Relaxed structures: Ge2Sb2S5

Biaxial strain was applied to Ge2Sb2S5 in the (001) plane. Positive strain is tensile. Indices refer to the conventional cell of the ordered crystal (Cm). On the tetragonal axes of the simpler crystal in which Ge and Sb aren't told apart, (001) is of the type {110}. The atoms and the rest of the lattice relaxed, so that the only stress is the imposed one.

Ge2Sb2S5 (Cm), -2% biaxial strain in the (001) plane, relaxed in r2SCAN (VASP):
{"group": "Cm", "cell": {"a": 12.037, "b": 5.368, "c": 8.535, "beta": 130.54}, "sites": [["Ge", "2a", 0.013, 0.5, 0.028], ["Ge", "2a", 0.4325, 0.5, 0.6489], ["S", "2a", 0.0781, 0.5, 0.3631], ["S", "2a", 0.1879, 0, 0.7942], ["S", "2a", 0.2699, 0.5, 0.1603], ["S", "2a", 0.4109, 0, 0.6058], ["S", "2a", 0.4849, 0.5, 0.9728], ["Sb", "2a", 0.1971, 0.5, 0.7912], ["Sb", "2a", 0.3258, 0, 0.2358]]}

Ge2Sb2S5 (Cm), -2% biaxial strain in the (001) plane, relaxed in PBEsol (GPAW):
{"group": "Cm", "cell": {"a": 11.892, "b": 5.29, "c": 8.482, "beta": 133.03}, "sites": [["Ge", "2a", 0.0119, 0.5, 0.0191], ["Ge", "2a", 0.4097, 0.5, 0.624], ["S", "2a", 0.0957, 0.5, 0.3861], ["S", "2a", 0.1937, 0, 0.8002], ["S", "2a", 0.2834, 0.5, 0.1828], ["S", "2a", 0.4034, 0, 0.6077], ["S", "2a", 0.4919, 0.5, 0.9797], ["Sb", "2a", 0.1925, 0.5, 0.782], ["Sb", "2a", 0.3179, 0, 0.2185]]}

Ge2Sb2S5 (Cm), -1% biaxial strain in the (001) plane, relaxed in r2SCAN (VASP):
{"group": "Cm", "cell": {"a": 12.164, "b": 5.422, "c": 8.574, "beta": 131.26}, "sites": [["Ge", "2a", 0.0675, 0, 0.3493], ["Ge", "2a", 0.4863, 0, 0.9719], ["S", "2a", 0.0136, 0, 0.0259], ["S", "2a", 0.0869, 0.5, 0.3939], ["S", "2a", 0.2302, 0, 0.8389], ["S", "2a", 0.3124, 0.5, 0.2053], ["S", "2a", 0.4229, 0, 0.6369], ["Sb", "2a", 0.1753, 0.5, 0.7687], ["Sb", "2a", 0.3049, 0, 0.2093]]}

Ge2Sb2S5 (Cm), -1% biaxial strain in the (001) plane, relaxed in PBEsol (GPAW):
{"group": "Cm", "cell": {"a": 12.02, "b": 5.344, "c": 8.527, "beta": 133.7}, "sites": [["Ge", "2a", 0.0902, 0, 0.3749], ["Ge", "2a", 0.4873, 0, 0.9813], ["S", "2a", 0.0073, 0, 0.0192], ["S", "2a", 0.0948, 0.5, 0.392], ["S", "2a", 0.2169, 0, 0.8162], ["S", "2a", 0.3075, 0.5, 0.2008], ["S", "2a", 0.4055, 0, 0.6137], ["Sb", "2a", 0.1829, 0.5, 0.7841], ["Sb", "2a", 0.3077, 0, 0.2177]]}

Ge2Sb2S5 (Cm), +1% biaxial strain in the (001) plane, relaxed in r2SCAN (VASP):
{"group": "Cm", "cell": {"a": 12.408, "b": 5.532, "c": 8.658, "beta": 132.29}, "sites": [["Ge", "2a", 0.0663, 0, 0.3432], ["Ge", "2a", 0.4851, 0, 0.9719], ["S", "2a", 0.0091, 0, 0.0228], ["S", "2a", 0.081, 0.5, 0.3905], ["S", "2a", 0.2311, 0, 0.8395], ["S", "2a", 0.3116, 0.5, 0.2012], ["S", "2a", 0.4268, 0, 0.6402], ["Sb", "2a", 0.1785, 0.5, 0.7798], ["Sb", "2a", 0.3106, 0, 0.2109]]}

Ge2Sb2S5 (Cm), +1% biaxial strain in the (001) plane, relaxed in PBEsol (GPAW):
{"group": "Cm", "cell": {"a": 12.231, "b": 5.452, "c": 8.613, "beta": 134.62}, "sites": [["Ge", "2a", 0.0153, 0.5, 0.0149], ["Ge", "2a", 0.411, 0.5, 0.1941], ["S", "2a", 0.0909, 0.5, 0.7948], ["S", "2a", 0.1901, 0, 0.5815], ["S", "2a", 0.2822, 0.5, 0.3786], ["S", "2a", 0.4098, 0, 0.2077], ["S", "2a", 0.494, 0.5, 0.0056], ["Sb", "2a", 0.1915, 0.5, 0.603], ["Sb", "2a", 0.3152, 0, 0.4197]]}

Ge2Sb2S5 (Cm), +2% biaxial strain in the (001) plane, relaxed in r2SCAN (VASP):
{"group": "Cm", "cell": {"a": 12.523, "b": 5.587, "c": 8.881, "beta": 134.34}, "sites": [["Ge", "2a", 0.0768, 0, 0.3535], ["Ge", "2a", 0.4784, 0, 0.0044], ["S", "2a", 0.0124, 0, 0.0317], ["S", "2a", 0.0814, 0.5, 0.3708], ["S", "2a", 0.2222, 0, 0.8246], ["S", "2a", 0.3083, 0.5, 0.1843], ["S", "2a", 0.4193, 0, 0.6039], ["Sb", "2a", 0.1862, 0.5, 0.7947], ["Sb", "2a", 0.3151, 0, 0.2321]]}

Ge2Sb2S5 (Cm), +2% biaxial strain in the (001) plane, relaxed in PBEsol (GPAW):
{"group": "Cm", "cell": {"a": 12.189, "b": 5.506, "c": 8.68, "beta": 134.49}, "sites": [["Ge", "2a", 0.0108, 0.5, 0.0277], ["Ge", "2a", 0.2821, 0, 0.1896], ["S", "2a", 0.0121, 0, 0.0069], ["S", "2a", 0.0935, 0.5, 0.3784], ["S", "2a", 0.1971, 0, 0.7882], ["S", "2a", 0.2944, 0.5, 0.2066], ["S", "2a", 0.3873, 0, 0.5773], ["Sb", "2a", 0.1083, 0, 0.4203], ["Sb", "2a", 0.4144, 0.5, 0.6051]]}

Ge2Sb2S5 (Cm), +2% biaxial strain in the (001) plane, other dimensions held, relaxed in r2SCAN (VASP):
{"group": "Cm", "cell": {"a": 12.532, "b": 5.587, "c": 8.695, "beta": 132.39}, "sites": [["Ge", "2a", 0.0232, 0.5, 0.0091], ["Ge", "2a", 0.4348, 0.5, 0.6594], ["S", "2a", 0.0693, 0.5, 0.376], ["S", "2a", 0.1919, 0, 0.8114], ["S", "2a", 0.2695, 0.5, 0.1643], ["S", "2a", 0.4261, 0, 0.6331], ["S", "2a", 0.4898, 0.5, 0.9747], ["Sb", "2a", 0.181, 0.5, 0.7641], ["Sb", "2a", 0.3143, 0, 0.208]]}

Ge2Sb2S5 (Cm), +2% biaxial strain in the (001) plane, other dimensions held, relaxed in PBEsol (GPAW):
{"group": "Cm", "cell": {"a": 12.279, "b": 5.506, "c": 8.652, "beta": 134.31}, "sites": [["Ge", "2a", 0.0851, 0, 0.8026], ["Ge", "2a", 0.4829, 0, 0.9779], ["S", "2a", 0.0069, 0, 0.995], ["S", "2a", 0.0863, 0.5, 0.7893], ["S", "2a", 0.2198, 0, 0.6242], ["S", "2a", 0.3108, 0.5, 0.4221], ["S", "2a", 0.4135, 0, 0.2132], ["Sb", "2a", 0.1852, 0.5, 0.5798], ["Sb", "2a", 0.3094, 0, 0.3959]]}
